Tetragonal RuNi4Al5 from first principles

The starting structure is a calculated one from the Alexandria database (agm003639367).

Method
r2SCAN: meta-GGA DFT (our DFT code), gave the structure
HSE06: hybrid DFT (our DFT code), at the r2SCAN geometry
PBEsol: plane-wave DFT (our DFT code), relaxed for itself
MACE-MPA-0: machine-learned potential, relaxed for itself

Computing times, on virtual CPUs of a shared AMD EPYC server
Method | k-points | One run
r2SCAN (our DFT code) | 11×11×2 | 32 s on 1 CPU
r2SCAN (VASP) | 11×11×2 | not given
PBEsol (our DFT code) | 11×11×2 | 21 s on 1 CPU
r2SCAN+rVV10 (our DFT code) | 11×11×2 | 48 s on 2 CPUs
OFR2 (VASP) | 11×11×2 | not given
HSE06 (our DFT code) | 10×10×2 | 42 s on 4 CPUs
MACE-MPA-0 | n/a | under 1 s on 1 CPU
One run is the wall time to compute the 10-atom cell from scratch, at fixed geometry with those k-points, plus any analysis of its bands, orbitals and charges, which differs between methods.

The properties listed below are for a state with no moment on Ni. HSE06 tends to make a metal's bands too wide and its moments too large, so a GGA is often nearer to measurement. The density of states is a broadened average over interpolated bands, and can be 20% or more from the value at the Fermi level itself.

Structure
Tetragonal, P4/mmm (No. 123), with a = 2.930 Å, c = 14.095 Å
Al 1d (1/2, 1/2, 1/2), 2h (1/2, 1/2, 0.1029), 2h (1/2, 1/2, 0.3029)
Ni 2g (0, 0, 0.2055), 2g (0, 0, 0.4009)
Ru 1a (0, 0, 0)

Properties
Property | r2SCAN | HSE06 | PBEsol | MACE-MPA-0
Formation energy (eV/atom) | −0.693 | n/a | −0.671 | −0.666
Volume per atom (Å³) | 12.10 | n/a | 12.07 | 12.39
Bulk modulus (GPa) | n/a | n/a | 180 | 173
Density of states at E_F (states/eV per atom) | 0.47 | 0.32 | 0.46 | n/a
Shear modulus (GPa) | n/a | n/a | 88 | 83
Debye temperature from elasticity (K) | n/a | n/a | 533 | 519
Highest phonon at Γ (cm⁻¹) | n/a | n/a | 384 | 354

It has no band gap in r2SCAN. It has none in HSE06 either.

Stability
At 0 K, PBEsol finds no imaginary vibration at the zone centre.